Computed properties of CuZr2N (R-3m)

This crystal was modelled from MgZr2N (C2/m) by replacing Mg by Cu.

r2SCAN: meta-GGA DFT (our DFT code), gave the structure
PBEsol: plane-wave DFT (our DFT code), relaxed for itself

Computing times, on virtual CPUs of a shared AMD EPYC server
Method | k-points | One run
r2SCAN (our DFT code) | 14×14×14 | 70 s on 1 CPU
PBEsol (our DFT code) | 14×14×14 | 34 s on 1 CPU
MS-PBEl (VASP) | 14×14×14 | not given
LAK (VASP) | 14×14×14 | not given
HSE06 (our DFT code) | 11×11×11 | 30 s on 8 CPUs
HISS (our DFT code) | 11×11×11 | 26 s on 8 CPUs
One run is the wall time to compute the 4-atom cell from scratch, at fixed geometry with those k-points, plus any analysis of its bands, orbitals and charges, which differs between methods.

The plasma energy is the unscreened one, from the bands' slopes on the Fermi surface, which was sampled on a fine grid of its own, and not on the k-mesh. It is not the plasmon's energy, which is shifted by transitions between bands. Among metals that have been measured, Drude fits to optical data mostly come within 10% of such values for simple and noble metals. They are up to about 40% lower for transition metals and their compounds, and lower still for strongly correlated ones. The mean over directions is a root mean square. The product ρλ of resistivity and mean free path follows from the Fermi surface alone, which was sampled on a fine grid of its own, and not on the k-mesh. It assumes one mean free path λ for all electrons, and gives neither ρ nor λ by itself. The smaller it is, the less resistivity a thin film's or wire's surfaces add. As a guide to real films it is rough: among metals that have been measured, fits to resistivity against thickness match it for some, and are larger for most, at times tenfold. The mean over directions is a harmonic one.

The crystal is trigonal (R-3m). Its primitive cell in JSON:
{"lattice_angstrom": [[2.8377, -1.6384, 0.0194], [2.8377, 1.6384, 0.0194], [-1.9368, 0.0, 6.5886]], "species": ["N", "Cu", "Zr", "Zr"], "fractional": [[0.5, 0.5, 0.5], [0.0, 0.0, 0.0], [0.2312, 0.2312, 0.6937], [0.7688, 0.7688, 0.3063]]}

Formation energy (eV/atom): r2SCAN gives −0.949, PBEsol gives −0.947
Volume per atom (Å³): r2SCAN gives 15.35, PBEsol gives 14.99
Drude plasma energy (mean over directions), in eV: r2SCAN gives 3.59, PBEsol gives 3.47
Resistivity times mean free path, ρλ (mean over directions), in 10⁻¹⁶ Ω m²: r2SCAN gives 17.9, PBEsol gives 18.5

It has no band gap in r2SCAN, and the states at the Fermi level are mainly Zr d. It has none in HSE06 or HISS either.

At 0 K, PBEsol finds an imaginary vibration in a supercell of 500 atoms, which may only come from too few k-points.